Relaxed structures: GaSe

The amount of Pt in GaSe was varied, by putting it in place of one Se atom (site 2 of 2) in cells of 32 and 8 atoms. In each cell the atoms and the lattice relaxed.

GaSe (P-6m2), relaxed in rVV10 (our DFT code):
{"group": "P-6m2", "cell": {"a": 3.847, "c": 16.0}, "sites": [["Ga", "2g", 0, 0, 0.0774], ["Ga", "2h", "1/3", "2/3", 0.4226], ["Se", "2g", 0, 0, 0.349], ["Se", "2i", "2/3", "1/3", 0.1511]]}

GaSe (P-6m2), relaxed in LDA (GPAW):
{"group": "P-6m2", "cell": {"a": 3.726, "c": 15.65}, "sites": [["Ga", "2g", 0, 0, 0.0771], ["Ga", "2h", "1/3", "2/3", 0.4229], ["Se", "2g", 0, 0, 0.3482], ["Se", "2i", "2/3", "1/3", 0.1519]]}

Pt substituting for Se (site 2 of 2) in GaSe (P-6m2), 6.25% Pt, relaxed in rVV10 (our DFT code):
{"group": "P3m1", "cell": {"a": 7.684, "c": 15.676}, "sites": [["Ga", "1b", "1/3", "2/3", 0.4116], ["Ga", "1b", "1/3", "2/3", 0.5717], ["Ga", "1c", "2/3", "1/3", 0.0828], ["Ga", "1c", "2/3", "1/3", 0.9257], ["Ga", "3d", 0.1554, 0.3108, 0.0843], ["Ga", "3d", 0.1635, 0.327, 0.9255], ["Ga", "3d", 0.3333, 0.1666, 0.5758], ["Ga", "3d", 0.3342, 0.1671, 0.4182], ["Pt", "1a", 0, 0, 0.1718], ["Se", "1a", 0, 0, 0.8448], ["Se", "1c", "2/3", "1/3", 0.3433], ["Se", "1c", "2/3", "1/3", 0.6508], ["Se", "3d", 0.0009, 0.5005, 0.1544], ["Se", "3d", 0.0015, 0.5008, 0.8517], ["Se", "3d", 0.1627, 0.3255, 0.34], ["Se", "3d", 0.168, 0.3361, 0.6494]]}

Pt substituting for Se (site 2 of 2) in GaSe (P-6m2), 6.25% Pt, relaxed in r2SCAN+rVV10 (our DFT code):
{"group": "P3m1", "cell": {"a": 7.494, "c": 15.675}, "sites": [["Ga", "1b", "1/3", "2/3", 0.4123], ["Ga", "1b", "1/3", "2/3", 0.5691], ["Ga", "1c", "2/3", "1/3", 0.0823], ["Ga", "1c", "2/3", "1/3", 0.9282], ["Ga", "3d", 0.1545, 0.309, 0.0839], ["Ga", "3d", 0.163, 0.326, 0.9282], ["Ga", "3d", 0.3333, 0.1666, 0.5731], ["Ga", "3d", 0.3341, 0.1671, 0.4184], ["Pt", "1a", 0, 0, 0.1715], ["Se", "1a", 0, 0, 0.8483], ["Se", "1c", "2/3", "1/3", 0.3447], ["Se", "1c", "2/3", "1/3", 0.6468], ["Se", "3d", 0.0012, 0.5006, 0.1526], ["Se", "3d", 0.0017, 0.5009, 0.8558], ["Se", "3d", 0.1631, 0.3263, 0.3417], ["Se", "3d", 0.168, 0.3361, 0.6454]]}

Pt substituting for Se (site 2 of 2) in GaSe (P-6m2), 25% Pt, relaxed in rVV10 (our DFT code):
8
Lattice="3.7936 0.0013 -0.2396 -1.8957 3.285 0.1228 -0.981 0.0141 15.5991" pbc="T T T"
Ga -1.331 3.188 1.47
Pt 2.539 1.014 2.45
Se 2.624 0.06 5.011
Ga -1.092 2.243 6.494
Ga -0.935 2.26 8.979
Se 2.933 0.068 9.921
Se 1.254 1.133 13.114
Ga -0.565 0.042 14.45

Pt substituting for Se (site 2 of 2) in GaSe (P-6m2), 25% Pt, relaxed in LDA (GPAW):
8
Lattice="3.6608 0.0008 -0.23 -1.8301 3.1677 0.111 -0.9348 -0.0191 15.1611" pbc="T T T"
Ga -1.289 3.084 1.435
Pt 2.448 0.989 2.442
Se 2.539 0.008 4.82
Ga -1.045 2.117 6.29
Ga -0.89 2.16 8.708
Se 2.845 0.047 9.667
Se 1.214 1.08 12.721
Ga -0.54 0.032 14.053
